Computed properties of BeCdZn2S4 (Amm2)

BeCdZn2S4 was modelled from MgCdZn2Te4 (Amm2; itself made from ZnTe by substitution) by replacing Te by S, then replacing Mg by Be.

We optimised the atoms and lattice with plane-wave r2SCAN in our DFT code, keeping the symmetry. We then ran the hybrid HSE06 (Quantum ESPRESSO) on the result. For comparison we relaxed it with PBEsol (our DFT code).

Computing times, on virtual CPUs of a shared AMD EPYC server
Method | k-points | One run
r2SCAN (our DFT code) | 7×4×4 | 40 s on 1 CPU
PBEsol (our DFT code) | 7×4×4 | 26 s on 1 CPU
HSE06 (Quantum ESPRESSO) | 4×2×2 | not given
HSE06+BSE (VASP) | 10×6×6 | not given
One run is the wall time to compute the 8-atom cell from scratch, at fixed geometry with those k-points, plus any analysis of its bands, orbitals and charges, which differs between methods. The time of a method with +BSE in its name includes its semilocal bands and screening, but not the run whose gap it borrows.

The formation energy's elemental references include the S8 molecule.

The crystal is orthorhombic (Amm2). Its primitive cell in POSCAR format:
BeCdZn2S4
1.0
3.7978 0 0
0 3.8442 5.378
0 -3.8442 5.378
Be Zn Cd S
1 2 1 4
Direct
0 0.2514 0.2514
0.5 0.2484 0.7509
0.5 0.7509 0.2484
0 0.7569 0.7569
0 0.1507 0.5948
0 0.5948 0.1507
0.5 0.6125 0.6125
0.5 0.1343 0.1343

At 0 K, r2SCAN finds no imaginary vibration at the zone centre.

Band gap (eV): r2SCAN gives 2.53, HSE06 gives 3.03, PBEsol gives 1.95
Formation energy (eV/atom): r2SCAN gives −0.932, PBEsol gives −0.777
Volume per atom (Å³): r2SCAN gives 19.63, PBEsol gives 19.20
Mean static permittivity: r2SCAN gives 8.8, PBEsol gives 9.1
Bulk modulus (GPa): PBEsol gives 74
Harmonic-mean electron mass (m_e): r2SCAN gives 0.222, PBEsol gives 0.196

In r2SCAN the gap is direct; the valence edge is mainly S p; the conduction edge is mainly S s, Zn s and Cd s. VdW-DF2 in the program VASP disagrees on the volume per atom, giving 21.42 Å³. Excitons were added by the Bethe-Salpeter equation (HSE06+BSE, in VASP), on r2SCAN bands moved rigidly to the gap of HSE06. The equation's k-mesh and limited bands can put its refractive index 5% off, or 10% near the absorption edge. HSE06's gap is often 1 to 3 eV too narrow in a wide-gap crystal, and about 1 eV in a thin film, which puts the excitons too low by as much, and an index up to 15% too high. In HSE06+BSE, the mean refractive index at 589 nm is 2.57.